Relaxed structures: MgTa2O6

A uniaxial stress strained MgTa2O6 along [001]. Positive strain is tensile. The atoms and the rest of the lattice relaxed, so that the only stress is the imposed one.

MgTa2O6 (P42/mnm), -1.6% uniaxial strain along [001], relaxed in PBEsol (VASP):
{"group": "P4_2/mnm", "cell": {"a": 4.751, "c": 9.034}, "sites": [["Mg", "2a", 0, 0, 0], ["O", "4f", 0.1904, 0.8096, 0.5], ["O", "8j", 0.203, 0.797, 0.1745], ["Ta", "4e", 0, 0, 0.3314]]}

MgTa2O6 (P42/mnm), -0.8% uniaxial strain along [001], relaxed in PBEsol (VASP):
{"group": "P4_2/mnm", "cell": {"a": 4.739, "c": 9.108}, "sites": [["Mg", "2a", 0, 0, 0], ["O", "4f", 0.1902, 0.8098, 0.5], ["O", "8j", 0.2027, 0.7973, 0.175], ["Ta", "4e", 0, 0, 0.3318]]}

MgTa2O6 (P42/mnm), +0.8% uniaxial strain along [001], relaxed in PBEsol (VASP):
{"group": "P4_2/mnm", "cell": {"a": 4.717, "c": 9.254}, "sites": [["Mg", "2a", 0, 0, 0], ["O", "4f", 0.1898, 0.8102, 0.5], ["O", "8j", 0.2022, 0.7978, 0.1761], ["Ta", "4e", 0, 0, 0.3327]]}

MgTa2O6 (P42/mnm), +1.6% uniaxial strain along [001], relaxed in PBEsol (VASP):
{"group": "P4_2/mnm", "cell": {"a": 4.706, "c": 9.328}, "sites": [["Mg", "2a", 0, 0, 0], ["O", "4f", 0.1897, 0.8103, 0.5], ["O", "8j", 0.202, 0.798, 0.1767], ["Ta", "4e", 0, 0, 0.3331]]}

MgTa2O6 (P42/mnm), +1.6% uniaxial strain along [001], other dimensions held, relaxed in PBEsol (VASP):
{"group": "P4_2/mnm", "cell": {"a": 4.728, "c": 9.328}, "sites": [["Mg", "2a", 0, 0, 0], ["O", "4f", 0.189, 0.811, 0.5], ["O", "8j", 0.2024, 0.7976, 0.1772], ["Ta", "4e", 0, 0, 0.3328]]}
